Relaxed structures: Cd3HgZn2Te6

The amount of As in Cd3HgZn2Te6 was varied, by putting it in place of one Te atom (site 6 of 6) in cells of 48 and 12 atoms. In each cell the atoms and the lattice relaxed.

Cd3HgZn2Te6 (P3m1), relaxed in r2SCAN (our DFT code):
{"group": "P3m1", "cell": {"a": 4.528, "c": 22.31}, "sites": [["Cd", "1a", 0, 0, 0.3343], ["Cd", "1b", "1/3", "2/3", 0.0073], ["Cd", "1c", "2/3", "1/3", 0.661], ["Hg", "1a", 0, 0, 0.8346], ["Te", "1a", 0, 0, 0.4612], ["Te", "1a", 0, 0, 0.9611], ["Te", "1b", "1/3", "2/3", 0.1344], ["Te", "1b", "1/3", "2/3", 0.6149], ["Te", "1c", "2/3", "1/3", 0.288], ["Te", "1c", "2/3", "1/3", 0.7876], ["Zn", "1b", "1/3", "2/3", 0.4962], ["Zn", "1c", "2/3", "1/3", 0.1694]]}

Cd3HgZn2Te6 (P3m1), relaxed in LDA (Quantum ESPRESSO):
{"group": "P3m1", "cell": {"a": 4.441, "c": 21.859}, "sites": [["Cd", "1a", 0, 0, 0.3344], ["Cd", "1b", "1/3", "2/3", 0.0077], ["Cd", "1c", "2/3", "1/3", 0.6608], ["Hg", "1a", 0, 0, 0.8347], ["Te", "1a", 0, 0, 0.4613], ["Te", "1a", 0, 0, 0.9614], ["Te", "1b", "1/3", "2/3", 0.1347], ["Te", "1b", "1/3", "2/3", 0.6147], ["Te", "1c", "2/3", "1/3", 0.2882], ["Te", "1c", "2/3", "1/3", 0.7873], ["Zn", "1b", "1/3", "2/3", 0.4956], ["Zn", "1c", "2/3", "1/3", 0.1691]]}

Cd3HgZn2Te6 (P3m1), relaxed in r2SCANh (our DFT code):
{"group": "P3m1", "cell": {"a": 4.521, "c": 22.272}, "sites": [["Cd", "1a", 0, 0, 0.3343], ["Cd", "1b", "1/3", "2/3", 0.007], ["Cd", "1c", "2/3", "1/3", 0.6613], ["Hg", "1a", 0, 0, 0.8345], ["Te", "1a", 0, 0, 0.4612], ["Te", "1a", 0, 0, 0.9609], ["Te", "1b", "1/3", "2/3", 0.1341], ["Te", "1b", "1/3", "2/3", 0.6153], ["Te", "1c", "2/3", "1/3", 0.2881], ["Te", "1c", "2/3", "1/3", 0.7879], ["Zn", "1b", "1/3", "2/3", 0.4964], ["Zn", "1c", "2/3", "1/3", 0.1692]]}

As substituting for Te (site 6 of 6) in Cd3HgZn2Te6 (P3m1), 4.17% As, spin-polarized, relaxed in r2SCAN (our DFT code):
{"group": "P3m1", "cell": {"a": 9.001, "c": 22.324}, "sites": [["As", "1a", 0, 0, 0.9684], ["Cd", "1a", 0, 0, 0.3336], ["Cd", "1b", "1/3", "2/3", 0.6622], ["Cd", "1c", "2/3", "1/3", 0.0055], ["Cd", "3d", 0.1586, 0.3172, 0.0048], ["Cd", "3d", 0.3318, 0.1659, 0.6622], ["Cd", "3d", 0.5001, 0.0002, 0.3339], ["Hg", "1a", 0, 0, 0.8559], ["Hg", "3d", 0.5035, 0.0071, 0.8338], ["Te", "1a", 0, 0, 0.4605], ["Te", "1b", "1/3", "2/3", 0.287], ["Te", "1b", "1/3", "2/3", 0.7881], ["Te", "1c", "2/3", "1/3", 0.1326], ["Te", "1c", "2/3", "1/3", 0.6161], ["Te", "3d", 0.0028, 0.5014, 0.9598], ["Te", "3d", 0.1668, 0.3337, 0.6145], ["Te", "3d", 0.1669, 0.3338, 0.1325], ["Te", "3d", 0.3208, 0.1604, 0.7886], ["Te", "3d", 0.3335, 0.1668, 0.2868], ["Te", "3d", 0.5002, 0.0005, 0.4609], ["Zn", "1b", "1/3", "2/3", 0.1681], ["Zn", "1c", "2/3", "1/3", 0.497], ["Zn", "3d", 0.1667, 0.3333, 0.4959], ["Zn", "3d", 0.3324, 0.1662, 0.168]]}

As substituting for Te (site 6 of 6) in Cd3HgZn2Te6 (P3m1), 4.17% As, spin-polarized, relaxed in PBEsol (our DFT code):
{"group": "P3m1", "cell": {"a": 8.92, "c": 22.093}, "sites": [["As", "1a", 0, 0, 0.9679], ["Cd", "1a", 0, 0, 0.3336], ["Cd", "1b", "1/3", "2/3", 0.6622], ["Cd", "1c", "2/3", "1/3", 0.0054], ["Cd", "3d", 0.1585, 0.317, 0.0049], ["Cd", "3d", 0.3318, 0.1659, 0.6624], ["Cd", "3d", 0.5001, 0.0002, 0.334], ["Hg", "1a", 0, 0, 0.8545], ["Hg", "3d", 0.5032, 0.0065, 0.834], ["Te", "1a", 0, 0, 0.4605], ["Te", "1b", "1/3", "2/3", 0.2871], ["Te", "1b", "1/3", "2/3", 0.7881], ["Te", "1c", "2/3", "1/3", 0.1325], ["Te", "1c", "2/3", "1/3", 0.6163], ["Te", "3d", 0.0032, 0.5016, 0.9601], ["Te", "3d", 0.1668, 0.3336, 0.6146], ["Te", "3d", 0.1669, 0.3339, 0.1325], ["Te", "3d", 0.3209, 0.1605, 0.7887], ["Te", "3d", 0.3336, 0.1668, 0.2868], ["Te", "3d", 0.5003, 0.0005, 0.4609], ["Zn", "1b", "1/3", "2/3", 0.168], ["Zn", "1c", "2/3", "1/3", 0.4969], ["Zn", "3d", 0.1666, 0.3333, 0.4956], ["Zn", "3d", 0.3325, 0.1663, 0.1678]]}

As substituting for Te (site 6 of 6) in Cd3HgZn2Te6 (P3m1), 16.7% As, relaxed in r2SCAN (our DFT code):
12
Lattice="4.4438 0 0 -2.2219 3.8484 0 0 0 22.2043" pbc="T T T"
Te 0 0 2.835
Zn 0 2.566 3.631
Te 0 2.566 6.295
Cd 2.222 1.283 7.38
Te 2.222 1.283 10.211
Zn 0 0 11.027
Te 0 0 13.672
Cd 0 2.566 14.79
Te 0 2.566 17.584
Hg 2.222 1.283 18.896
As 2.222 1.283 21.427
Cd 0 0 22.132

As substituting for Te (site 6 of 6) in Cd3HgZn2Te6 (P3m1), 16.7% As, relaxed in PBEsol (our DFT code):
12
Lattice="4.4053 0 0 -2.2027 3.8151 0 0 0 21.9633" pbc="T T T"
Te 0 0 2.799
Zn 0 2.543 3.586
Te 0 2.543 6.228
Cd 2.203 1.272 7.301
Te 2.203 1.272 10.103
Zn 0 0 10.906
Te 0 0 13.532
Cd 0 2.543 14.635
Te 0 2.543 17.402
Hg 2.203 1.272 18.674
As 2.203 1.272 21.198
Cd 0 0 21.888

As substituting for Te (site 6 of 6) in Cd3HgZn2Te6 (P3m1), 16.7% As, relaxed in LDA (Quantum ESPRESSO):
12
Lattice="4.3607 0 0 -2.1804 3.7765 0 0 0 21.7346" pbc="T T T"
Te 0 0 2.768
Zn 0 2.518 3.544
Te 0 2.518 6.158
Cd 2.18 1.259 7.225
Te 2.18 1.259 9.996
Zn 0 0 10.787
Te 0 0 13.387
Cd 0 2.518 14.482
Te 0 2.518 17.221
Hg 2.18 1.259 18.487
As 2.18 1.259 20.993
Cd 0 0 21.66
